Relaxed structures: TaRu2Al

Films of TaRu2Al with (110) faces were cut to different thicknesses. Each has the bulk's composition, and bare surfaces. The in-plane lattice was held at the bulk's, and all atoms relaxed.

The (110) surface of TaRu2Al (P4/mmm), 4.4 Å film, relaxed in PBEsol (GPAW):
8
Lattice="6.0439 0 0 0 4.3669 0 0 0 15.1811" pbc="T T F"
Al 3.022 2.183 6.428
Ta 0 2.183 6.508
Ru 1.518 0 6.633
Ru 4.526 0 6.633
Ru 1.518 2.183 8.549
Ru 4.526 2.183 8.549
Ta 0 0 8.673
Al 3.022 0 8.753

The (110) surface of TaRu2Al (P4/mmm), 6.5 Å film, relaxed in PBEsol (GPAW):
12
Lattice="6.0439 0 0 0 4.3669 0 0 0 17.3623" pbc="T T F"
Al 3.022 2.183 6.383
Ta 0 2.183 6.504
Ru 1.566 0 6.621
Ru 4.478 0 6.621
Ta 0 0 8.681
Al 3.022 0 8.681
Ru 1.52 2.183 8.681
Ru 4.524 2.183 8.681
Ru 1.566 0 10.741
Ru 4.478 0 10.741
Ta 0 2.183 10.858
Al 3.022 2.183 10.979

The (110) surface of TaRu2Al (P4/mmm), 8.7 Å film, relaxed in PBEsol (GPAW):
16
Lattice="6.0439 0 0 0 4.3669 0 0 0 19.5434" pbc="T T F"
Al 3.022 2.183 6.406
Ta 0 2.183 6.472
Ru 1.558 0 6.637
Ru 4.486 0 6.637
Ta 0 0 8.646
Al 3.022 0 8.712
Ru 1.532 2.183 8.675
Ru 4.512 2.183 8.675
Al 3.022 2.183 10.831
Ru 1.532 0 10.868
Ru 4.512 0 10.868
Ta 0 2.183 10.898
Ru 1.558 2.183 12.907
Ru 4.486 2.183 12.907
Ta 0 0 13.072
Al 3.022 0 13.137
